Relaxed structures: TiPtSe4

In TiPtSe4, every Ti atom was replaced by Zr, Sn or Hf. Each began in the structure of TiPtSe4, and the atoms and the lattice relaxed within its symmetry.

ZrPtSe4 (P-3m1), relaxed in PBE+D3(BJ):
{"group": "P-3m1", "cell": {"a": 3.741, "c": 21.951}, "sites": [["Pt", "2c", 0, 0, 0.3892], ["Se", "2d", "1/3", "2/3", 0.2104], ["Se", "2d", "1/3", "2/3", 0.4477], ["Se", "2d", "1/3", "2/3", 0.6701], ["Se", "2d", "1/3", "2/3", 0.9355], ["Zr", "2c", 0, 0, 0.1369]]}

SnPtSe4 (P-3m1), relaxed in PBE+D3(BJ):
{"group": "P-3m1", "cell": {"a": 3.805, "c": 21.59}, "sites": [["Pt", "2c", 0, 0, 0.3897], ["Se", "2d", "1/3", "2/3", 0.2148], ["Se", "2d", "1/3", "2/3", 0.4477], ["Se", "2d", "1/3", "2/3", 0.6691], ["Se", "2d", "1/3", "2/3", 0.9345], ["Sn", "2c", 0, 0, 0.1398]]}

HfPtSe4 (P-3m1), relaxed in PBE+D3(BJ):
{"group": "P-3m1", "cell": {"a": 3.732, "c": 22.144}, "sites": [["Hf", "2c", 0, 0, 0.1368], ["Pt", "2c", 0, 0, 0.3897], ["Se", "2d", "1/3", "2/3", 0.2087], ["Se", "2d", "1/3", "2/3", 0.448], ["Se", "2d", "1/3", "2/3", 0.6693], ["Se", "2d", "1/3", "2/3", 0.9344]]}

HfPtSe4 (P-3m1), held on the lattice of TiPtSe4, relaxed in PBE+D3(BJ):
{"group": "P-3m1", "cell": {"a": 3.645, "c": 21.58}, "sites": [["Hf", "2c", 0, 0, 0.1356], ["Pt", "2c", 0, 0, 0.3878], ["Se", "2d", "1/3", "2/3", 0.2106], ["Se", "2d", "1/3", "2/3", 0.449], ["Se", "2d", "1/3", "2/3", 0.6743], ["Se", "2d", "1/3", "2/3", 0.9385]]}
